Relaxed structures: HfZr3CN3

In HfZr3CN3, one Hf atom in 4 was replaced by Ti or W. All runs used one cell of 32 atoms, in which the atoms and the lattice relaxed.

W substituting for Hf in HfZr3CN3 (Pmmm), 1 in 4, relaxed in r2SCAN:
{"group": "Fmmm", "cell": {"a": 9.171, "b": 12.975, "c": 13.006}, "sites": [["C", "8d", 0.25, 0, 0.25], ["C", "8f", 0.25, 0.25, 0.25], ["Hf", "4a", 0, 0, 0], ["Hf", "8h", 0, 0.2479, 0.5], ["N", "8e", 0.25, 0.25, 0], ["N", "8g", 0.2443, 0, 0], ["N", "16m", 0, 0.125, 0.1196], ["N", "16m", 0, 0.1271, 0.3783], ["W", "4b", 0, 0, 0.5], ["Zr", "8c", 0, 0.25, 0.25], ["Zr", "8i", 0, 0, 0.2527], ["Zr", "32p", 0.2473, 0.1239, 0.3739]]}

W substituting for Hf in HfZr3CN3 (Pmmm), 1 in 4, relaxed in PBEsol:
{"group": "Fmmm", "cell": {"a": 9.102, "b": 12.883, "c": 12.904}, "sites": [["C", "8d", 0.25, 0, 0.25], ["C", "8f", 0.25, 0.25, 0.25], ["Hf", "4a", 0, 0, 0], ["Hf", "8h", 0, 0.2483, 0.5], ["N", "8e", 0.25, 0.25, 0], ["N", "8g", 0.2475, 0, 0], ["N", "16m", 0, 0.1249, 0.1206], ["N", "16m", 0, 0.1256, 0.3785], ["W", "4b", 0, 0, 0.5], ["Zr", "8c", 0, 0.25, 0.25], ["Zr", "8i", 0, 0, 0.2521], ["Zr", "32p", 0.2478, 0.1242, 0.3743]]}
